Relaxed structures: TaW3N4

Biaxial strain was applied to TaW3N4 in the (001) plane. Positive strain is tensile. Indices refer to the conventional cell of the ordered crystal (Amm2). On the hexagonal axes of the simpler crystal in which Ta and W aren't told apart, (001) is of the type {10-10}. The atoms and the rest of the lattice relaxed, so that the only stress is the imposed one.

TaW3N4 (Amm2), relaxed in r2SCAN (VASP):
{"group": "Amm2", "cell": {"a": 2.875, "b": 5.769, "c": 9.955}, "sites": [["N", "4d", 0, 0.2485, 0.584], ["N", "4e", 0.5, 0.2453, 0.3324], ["Ta", "2b", 0.5, 0, 0.4992], ["W", "2a", 0, 0, 0.2493], ["W", "2a", 0, 0, 0.7551], ["W", "2b", 0.5, 0, 0.9969]]}

TaW3N4 (Amm2), relaxed in BLYP (SIESTA):
{"group": "Amm2", "cell": {"a": 2.933, "b": 5.866, "c": 10.148}, "sites": [["N", "4d", 0, 0.2469, 0.5836], ["N", "4e", 0.5, 0.2455, 0.3329], ["Ta", "2b", 0.5, 0, 0.4993], ["W", "2a", 0, 0, 0.2487], ["W", "2a", 0, 0, 0.7544], ["W", "2b", 0.5, 0, 0.9978]]}

TaW3N4 (Amm2), -1% biaxial strain in the (001) plane, relaxed in PBE (VASP):
{"group": "Amm2", "cell": {"a": 2.865, "b": 5.745, "c": 10.091}, "sites": [["N", "4d", 0, 0.2489, 0.5841], ["N", "4e", 0.5, 0.2467, 0.3329], ["Ta", "2b", 0.5, 0, 0.4993], ["W", "2a", 0, 0, 0.2484], ["W", "2a", 0, 0, 0.7534], ["W", "2b", 0.5, 0, 0.9982]]}

TaW3N4 (Amm2), -1% biaxial strain in the (001) plane, relaxed in r2SCAN (VASP):
{"group": "Amm2", "cell": {"a": 2.846, "b": 5.711, "c": 10.029}, "sites": [["N", "4d", 0, 0.249, 0.5843], ["N", "4e", 0.5, 0.2459, 0.3328], ["Ta", "2b", 0.5, 0, 0.499], ["W", "2a", 0, 0, 0.2487], ["W", "2a", 0, 0, 0.7542], ["W", "2b", 0.5, 0, 0.9973]]}

TaW3N4 (Amm2), +1% biaxial strain in the (001) plane, relaxed in PBE (VASP):
{"group": "Amm2", "cell": {"a": 2.922, "b": 5.861, "c": 9.952}, "sites": [["N", "4d", 0, 0.2471, 0.5837], ["N", "4e", 0.5, 0.2463, 0.3324], ["Ta", "2b", 0.5, 0, 0.4996], ["W", "2a", 0, 0, 0.2487], ["W", "2a", 0, 0, 0.7546], ["W", "2b", 0.5, 0, 0.9982]]}

TaW3N4 (Amm2), +1% biaxial strain in the (001) plane, relaxed in r2SCAN (VASP):
{"group": "Amm2", "cell": {"a": 2.904, "b": 5.826, "c": 9.888}, "sites": [["N", "4d", 0, 0.2476, 0.5838], ["N", "4e", 0.5, 0.2448, 0.3322], ["Ta", "2b", 0.5, 0, 0.4993], ["W", "2a", 0, 0, 0.2494], ["W", "2a", 0, 0, 0.7558], ["W", "2b", 0.5, 0, 0.9969]]}

TaW3N4 (Amm2), +2% biaxial strain in the (001) plane, relaxed in PBE (VASP):
{"group": "Amm2", "cell": {"a": 2.951, "b": 5.919, "c": 9.89}, "sites": [["N", "4d", 0, 0.2458, 0.5836], ["N", "4e", 0.5, 0.2462, 0.3324], ["Ta", "2b", 0.5, 0, 0.4997], ["W", "2a", 0, 0, 0.2484], ["W", "2a", 0, 0, 0.7549], ["W", "2b", 0.5, 0, 0.9983]]}

TaW3N4 (Amm2), +2% biaxial strain in the (001) plane, relaxed in r2SCAN (VASP):
{"group": "Amm2", "cell": {"a": 2.933, "b": 5.884, "c": 9.824}, "sites": [["N", "4d", 0, 0.2465, 0.5837], ["N", "4e", 0.5, 0.2444, 0.3322], ["Ta", "2b", 0.5, 0, 0.4995], ["W", "2a", 0, 0, 0.2491], ["W", "2a", 0, 0, 0.7563], ["W", "2b", 0.5, 0, 0.9969]]}

TaW3N4 (Amm2), +2% biaxial strain in the (001) plane, relaxed in BLYP (SIESTA):
{"group": "Amm2", "cell": {"a": 2.992, "b": 5.984, "c": 10.017}, "sites": [["N", "4d", 0, 0.2441, 0.5836], ["N", "4e", 0.5, 0.2443, 0.3327], ["Ta", "2b", 0.5, 0, 0.4997], ["W", "2a", 0, 0, 0.2484], ["W", "2a", 0, 0, 0.7553], ["W", "2b", 0.5, 0, 0.9974]]}

TaW3N4 (Amm2), +2% biaxial strain in the (001) plane, other dimensions held, relaxed in PBE (VASP):
{"group": "Amm2", "cell": {"a": 2.951, "b": 5.919, "c": 10.019}, "sites": [["N", "4d", 0, 0.2468, 0.5837], ["N", "4e", 0.5, 0.2454, 0.3324], ["Ta", "2b", 0.5, 0, 0.4995], ["W", "2a", 0, 0, 0.2489], ["W", "2a", 0, 0, 0.7552], ["W", "2b", 0.5, 0, 0.9974]]}

TaW3N4 (Amm2), +2% biaxial strain in the (001) plane, other dimensions held, relaxed in r2SCAN (VASP):
{"group": "Amm2", "cell": {"a": 2.933, "b": 5.884, "c": 9.955}, "sites": [["N", "4d", 0, 0.2475, 0.5838], ["N", "4e", 0.5, 0.2437, 0.3322], ["Ta", "2b", 0.5, 0, 0.4992], ["W", "2a", 0, 0, 0.2495], ["W", "2a", 0, 0, 0.7565], ["W", "2b", 0.5, 0, 0.996]]}
